Relaxed structures: Y4AgSeS2

One point defect at a time was put into Y4AgSeS2: Se-on-S antisite (site 1 of 2); Ag-on-Se antisite; Se-on-Ag antisite. The perfect cell has 32 atoms. Its lattice was held, and the atoms relaxed.

A neutral Se-on-S antisite (site 1 of 2) in Y4AgSeS2 (P2/m), 32-atom cell, relaxed in r2SCAN:
{"group": "C2/m", "cell": {"a": 13.915, "b": 15.852, "c": 8.155, "beta": 125.08}, "sites": [["Ag", "8j", 0.2498, 0.3742, 0.0001], ["S", "2c", 0, 0, 0.5], ["S", "4h", 0, 0.2496, 0.5], ["S", "8j", 0.25, 0.1248, 0.5004], ["Se", "2a", 0, 0, 0], ["Se", "2b", 0, 0.5, 0], ["Se", "2d", 0, 0.5, 0.5], ["Se", "4g", 0, 0.247, 0], ["Y", "4i", 0.2455, 0, 0.7352], ["Y", "4i", 0.25, 0, 0.2608], ["Y", "8j", 0.0059, 0.1243, 0.2678], ["Y", "8j", 0.006, 0.3713, 0.2604], ["Y", "8j", 0.2453, 0.2501, 0.7332]]}

A neutral Se-on-S antisite (site 1 of 2) in Y4AgSeS2 (P2/m), 32-atom cell, relaxed in PBEsol:
{"group": "C2/m", "cell": {"a": 13.702, "b": 15.647, "c": 8.059, "beta": 125.0}, "sites": [["Ag", "8j", 0.2496, 0.3752, 0.9995], ["S", "2c", 0, 0, 0.5], ["S", "4h", 0, 0.2498, 0.5], ["S", "8j", 0.2499, 0.1252, 0.5006], ["Se", "2a", 0, 0, 0], ["Se", "2b", 0, 0.5, 0], ["Se", "2d", 0, 0.5, 0.5], ["Se", "4g", 0, 0.2467, 0], ["Y", "4i", 0.2454, 0, 0.7291], ["Y", "4i", 0.2499, 0, 0.2676], ["Y", "8j", 0.0086, 0.1243, 0.2709], ["Y", "8j", 0.0091, 0.3713, 0.2632], ["Y", "8j", 0.2452, 0.2502, 0.7289]]}

A neutral Ag-on-Se antisite in Y4AgSeS2 (P2/m), 32-atom cell, relaxed in r2SCAN:
{"group": "C2/m", "cell": {"a": 13.915, "b": 15.852, "c": 8.155, "beta": 125.08}, "sites": [["Ag", "2a", 0, 0, 0], ["Ag", "8j", 0.2423, 0.1132, 0.9993], ["S", "2c", 0, 0, 0.5], ["S", "2d", 0, 0.5, 0.5], ["S", "4h", 0, 0.2503, 0.5], ["S", "8j", 0.244, 0.37, 0.4892], ["Se", "2b", 0, 0.5, 0], ["Se", "4g", 0, 0.251, 0], ["Y", "4i", 0.2403, 0.5, 0.7098], ["Y", "4i", 0.2452, 0, 0.726], ["Y", "8j", 0.001, 0.3749, 0.2598], ["Y", "8j", 0.0113, 0.1249, 0.2737], ["Y", "8j", 0.2468, 0.2508, 0.7452]]}

A neutral Ag-on-Se antisite in Y4AgSeS2 (P2/m), 32-atom cell, relaxed in PBEsol:
{"group": "C2/m", "cell": {"a": 13.702, "b": 15.647, "c": 8.059, "beta": 125.0}, "sites": [["Ag", "2a", 0, 0, 0], ["Ag", "8j", 0.2421, 0.1127, 0.999], ["S", "2c", 0, 0, 0.5], ["S", "2d", 0, 0.5, 0.5], ["S", "4h", 0, 0.2506, 0.5], ["S", "8j", 0.245, 0.3702, 0.4911], ["Se", "2b", 0, 0.5, 0], ["Se", "4g", 0, 0.2499, 0], ["Y", "4i", 0.2384, 0.5, 0.7054], ["Y", "4i", 0.2459, 0, 0.7228], ["Y", "8j", 0.0036, 0.3742, 0.2618], ["Y", "8j", 0.0127, 0.1262, 0.2774], ["Y", "8j", 0.2467, 0.2508, 0.7411]]}

A neutral Se-on-Ag antisite in Y4AgSeS2 (P2/m), 32-atom cell, relaxed in r2SCAN:
{"group": "C2/m", "cell": {"a": 13.915, "b": 15.852, "c": 8.155, "beta": 125.08}, "sites": [["Ag", "2b", 0, 0.5, 0], ["Ag", "4g", 0, 0.2539, 0], ["S", "2c", 0, 0, 0.5], ["S", "2d", 0, 0.5, 0.5], ["S", "4h", 0, 0.2501, 0.5], ["S", "8j", 0.248, 0.1241, 0.4956], ["Se", "2a", 0, 0, 0], ["Se", "8j", 0.2487, 0.1248, 0.0011], ["Y", "4i", 0.2423, 0.5, 0.7315], ["Y", "4i", 0.245, 0, 0.7346], ["Y", "8j", 0.0042, 0.1253, 0.2637], ["Y", "8j", 0.0049, 0.375, 0.2695], ["Y", "8j", 0.2443, 0.2491, 0.7322]]}

A neutral Se-on-Ag antisite in Y4AgSeS2 (P2/m), 32-atom cell, relaxed in PBEsol:
{"group": "C2/m", "cell": {"a": 13.702, "b": 15.647, "c": 8.059, "beta": 125.0}, "sites": [["Ag", "2b", 0, 0.5, 0], ["Ag", "4g", 0, 0.2536, 0], ["S", "2c", 0, 0, 0.5], ["S", "2d", 0, 0.5, 0.5], ["S", "4h", 0, 0.2497, 0.5], ["S", "8j", 0.2488, 0.1244, 0.4972], ["Se", "2a", 0, 0, 0], ["Se", "8j", 0.2495, 0.1251, 0.0011], ["Y", "4i", 0.2422, 0, 0.7314], ["Y", "4i", 0.2425, 0.5, 0.7314], ["Y", "8j", 0.0043, 0.1235, 0.267], ["Y", "8j", 0.0051, 0.3748, 0.274], ["Y", "8j", 0.2414, 0.2494, 0.729]]}
